Relaxed structures: HfTiSi4

Films of HfTiSi4 with (001) faces were cut to different thicknesses. Each has the bulk's composition, and bare surfaces. Indices refer to the conventional cell of the ordered crystal (P2/c). The in-plane lattice was held at the bulk's, and all atoms relaxed.

HfTiSi4 (P2/c), relaxed in PBEsol (Quantum ESPRESSO):
{"group": "P2/c", "cell": {"a": 6.029, "b": 4.888, "c": 6.032, "beta": 92.13}, "sites": [["Hf", "2f", 0.5, 0.376, 0.75], ["Si", "4g", 0.1516, 0.3684, 0.4114], ["Si", "4g", 0.3282, 0.1209, 0.0899], ["Ti", "2e", 0, 0.1274, 0.75]]}

The (001) surface of HfTiSi4 (P2/c), 6.0 Å film, relaxed in PBEsol (Quantum ESPRESSO):
12
Lattice="6.0288 0 0 0 4.8881 0 0 0 17.9603" pbc="T T F"
Si 1.862 0.789 6.526
Si 5.387 1.878 6.776
Hf 2.927 3.12 7.37
Ti 0.013 4.329 7.621
Si 3.873 0.624 8.335
Si 0.993 1.819 8.566
Si 4.81 3.069 9.394
Si 1.93 4.264 9.625
Ti 5.79 0.559 10.339
Hf 2.876 1.768 10.59
Si 0.416 3.01 11.184
Si 3.941 4.099 11.435

The (001) surface of HfTiSi4 (P2/c), 9.0 Å film, relaxed in PBEsol (Quantum ESPRESSO):
18
Lattice="6.0288 0 0 0 4.8881 0 0 0 20.9735" pbc="T T F"
Si 1.847 0.714 6.547
Si 5.469 1.795 6.619
Hf 2.925 3.049 7.368
Ti 5.989 4.238 7.565
Si 3.933 0.58 8.338
Si 0.853 1.823 8.551
Si 4.894 3.072 9.495
Si 1.862 4.271 9.468
Ti 5.859 0.561 10.487
Hf 2.845 1.785 10.487
Si 0.796 3.072 11.479
Si 3.828 4.271 11.506
Si 4.837 1.823 12.423
Si 1.757 0.58 12.635
Ti 5.73 4.238 13.408
Hf 2.765 3.049 13.605
Si 3.843 0.714 14.427
Si 0.221 1.795 14.354

The (001) surface of HfTiSi4 (P2/c), 12.1 Å film, relaxed in PBEsol (Quantum ESPRESSO):
24
Lattice="6.0288 0 0 0 4.8881 0 0 0 23.9868" pbc="T T F"
Si 1.847 0.766 6.541
Si 5.468 1.838 6.604
Hf 2.929 3.104 7.371
Ti 5.99 4.284 7.548
Si 3.951 0.639 8.339
Si 0.859 1.868 8.537
Si 4.929 3.119 9.506
Si 1.86 4.319 9.475
Ti 5.848 0.623 10.493
Hf 2.849 1.84 10.467
Si 0.722 3.096 11.46
Si 3.842 4.301 11.474
Si 1.735 0.587 12.513
Si 4.855 1.792 12.527
Hf 2.728 3.048 13.52
Ti 5.758 4.265 13.494
Si 3.717 0.569 14.512
Si 0.648 1.769 14.481
Si 4.718 3.02 15.45
Si 1.626 4.25 15.648
Ti 5.616 0.604 16.438
Hf 2.648 1.784 16.615
Si 0.11 3.05 17.383
Si 3.73 4.122 17.446
